In2Ga3AlP2As4 (P1)

In2Ga3AlP2As4 was derived from Ga5AlP2As4 (R3; itself made from GaAs by substitution) by replacing 40% of the Ga by In in an ordered pattern.

How was it computed?
Our DFT code relaxed the cell in HSE06, with our DFT code's soft PAW datasets, plane waves to 420 eV, Gaussian smearing of 0.02 eV, and energies, forces and stresses corrected to twice the k-points along each axis by r2SCAN's change. A copy was also relaxed with r2SCAN (our DFT code).

Computing times, on virtual CPUs of a shared AMD EPYC server
Method | k-points | One run
HSE06 (our DFT code) | 3×3×3 | 1.9 min on 2 CPUs
r2SCAN (our DFT code) | 4×4×4 | 3.1 min on 1 CPU
rSCAN (VASP) | 4×4×4 | not given
SCAN+rVV10 (VASP) | 4×4×4 | not given
One run is the wall time to compute the 12-atom cell from scratch, at fixed geometry with those k-points, plus any analysis of its bands, orbitals and charges, which differs between methods. Semilocal runs correct the energies, forces and stresses of HSE06 (our DFT code) for a coarse k-mesh, and a single run's time leaves them out.

The formation energy's elemental references include orthorhombic P. The HSE06 k-mesh is coarse, which can put its gap about 0.05 eV off.

Where are the atoms?
The crystal is triclinic (P1). Its primitive cell in extended XYZ format, in Å:
12
Lattice="-2.0182 3.4989 -6.6491 4.0612 -0.0126 -6.6633 -2.0215 -3.53 -6.6644" pbc="T T T"
Al 0.024 -0.007 -16.65
P 0.019 -0.134 -7.473
P 0.11 0.051 -14.248
Ga 2.008 -1.132 -13.393
Ga 0.038 -0.043 -9.879
Ga -0.027 2.249 -13.307
In -1.94 -1.206 -13.359
In -0.02 -0.028 -3.351
As -1.989 -1.066 -10.752
As 0.116 2.232 -10.815
As 1.912 -1.236 -10.912
As -0.115 0.047 -0.757

What is known of its stability?
At 0 K, HSE06 finds no imaginary vibration at the zone centre. Its HSE06 energy of mixing from Ga5AlP2As4 and In5AlP2As4 in the R3 structure is +12 meV/atom.

What does the calculation predict?
Property | Method and value
Band gap (eV) | HSE06 gives 1.41, r2SCAN gives 1.09
Formation energy (eV/atom) | HSE06 gives −0.441, r2SCAN gives −0.451
Volume per atom (Å³) | HSE06 gives 23.72, r2SCAN gives 23.63

In HSE06 the gap is direct. Local-orbital LDA in the program CP2K disagrees on the band gap, giving 0.58 eV. PBEsol in our DFT code disagrees on the band gap, giving 0.61 eV. The tight-binding model GFN1-xTB has no result, as it failed a test of convergence.